Relaxed structures: Mg2Be2ZnTe5

Hydrostatic pressure was applied to Mg2Be2ZnTe5. The atoms and the lattice relaxed at each pressure.

Mg2Be2ZnTe5 (R3m), at 0.5 GPa, relaxed in r2SCAN (VASP):
{"group": "R3m", "cell": {"a": 3.98, "c": 49.85}, "sites": [["Be", "3a", 0, 0, 0.0005], ["Be", "3a", 0, 0, 0.8], ["Mg", "3a", 0, 0, 0.1996], ["Mg", "3a", 0, 0, 0.3999], ["Te", "3a", 0, 0, 0.1026], ["Te", "3a", 0, 0, 0.3026], ["Te", "3a", 0, 0, 0.4954], ["Te", "3a", 0, 0, 0.6956], ["Te", "3a", 0, 0, 0.9018], ["Zn", "3a", 0, 0, 0.6019]]}

Mg2Be2ZnTe5 (R3m), at 0.5 GPa, relaxed in PBEsol (VASP):
{"group": "R3m", "cell": {"a": 3.928, "c": 49.683}, "sites": [["Be", "3a", 0, 0, 0.0001], ["Be", "3a", 0, 0, 0.7996], ["Mg", "3a", 0, 0, 0.1993], ["Mg", "3a", 0, 0, 0.3997], ["Te", "3a", 0, 0, 0.1033], ["Te", "3a", 0, 0, 0.303], ["Te", "3a", 0, 0, 0.4951], ["Te", "3a", 0, 0, 0.6952], ["Te", "3a", 0, 0, 0.9024], ["Zn", "3a", 0, 0, 0.6021]]}

Mg2Be2ZnTe5 (R3m), at 1 GPa, relaxed in r2SCAN (VASP):
{"group": "R3m", "cell": {"a": 3.968, "c": 49.72}, "sites": [["Be", "3a", 0, 0, 0.2001], ["Be", "3a", 0, 0, 0.9996], ["Mg", "3a", 0, 0, 0.6001], ["Mg", "3a", 0, 0, 0.8005], ["Te", "3a", 0, 0, 0.0982], ["Te", "3a", 0, 0, 0.3043], ["Te", "3a", 0, 0, 0.5045], ["Te", "3a", 0, 0, 0.6973], ["Te", "3a", 0, 0, 0.8973], ["Zn", "3a", 0, 0, 0.3981]]}

Mg2Be2ZnTe5 (R3m), at 1 GPa, relaxed in PBEsol (VASP):
{"group": "R3m", "cell": {"a": 3.917, "c": 49.569}, "sites": [["Be", "3a", 0, 0, 0.0002], ["Be", "3a", 0, 0, 0.7996], ["Mg", "3a", 0, 0, 0.1993], ["Mg", "3a", 0, 0, 0.3997], ["Te", "3a", 0, 0, 0.1033], ["Te", "3a", 0, 0, 0.3031], ["Te", "3a", 0, 0, 0.4951], ["Te", "3a", 0, 0, 0.6952], ["Te", "3a", 0, 0, 0.9024], ["Zn", "3a", 0, 0, 0.6021]]}

Mg2Be2ZnTe5 (R3m), at 2 GPa, relaxed in r2SCAN (VASP):
{"group": "R3m", "cell": {"a": 3.947, "c": 49.477}, "sites": [["Be", "3a", 0, 0, 0.2002], ["Be", "3a", 0, 0, 0.9997], ["Mg", "3a", 0, 0, 0.6002], ["Mg", "3a", 0, 0, 0.8005], ["Te", "3a", 0, 0, 0.0981], ["Te", "3a", 0, 0, 0.3042], ["Te", "3a", 0, 0, 0.5045], ["Te", "3a", 0, 0, 0.6972], ["Te", "3a", 0, 0, 0.8972], ["Zn", "3a", 0, 0, 0.3981]]}

Mg2Be2ZnTe5 (R3m), at 2 GPa, relaxed in PBEsol (VASP):
{"group": "R3m", "cell": {"a": 3.896, "c": 49.351}, "sites": [["Be", "3a", 0, 0, 0.2005], ["Be", "3a", 0, 0, 0.9999], ["Mg", "3a", 0, 0, 0.6003], ["Mg", "3a", 0, 0, 0.8007], ["Te", "3a", 0, 0, 0.0976], ["Te", "3a", 0, 0, 0.3048], ["Te", "3a", 0, 0, 0.5048], ["Te", "3a", 0, 0, 0.6969], ["Te", "3a", 0, 0, 0.8967], ["Zn", "3a", 0, 0, 0.3979]]}
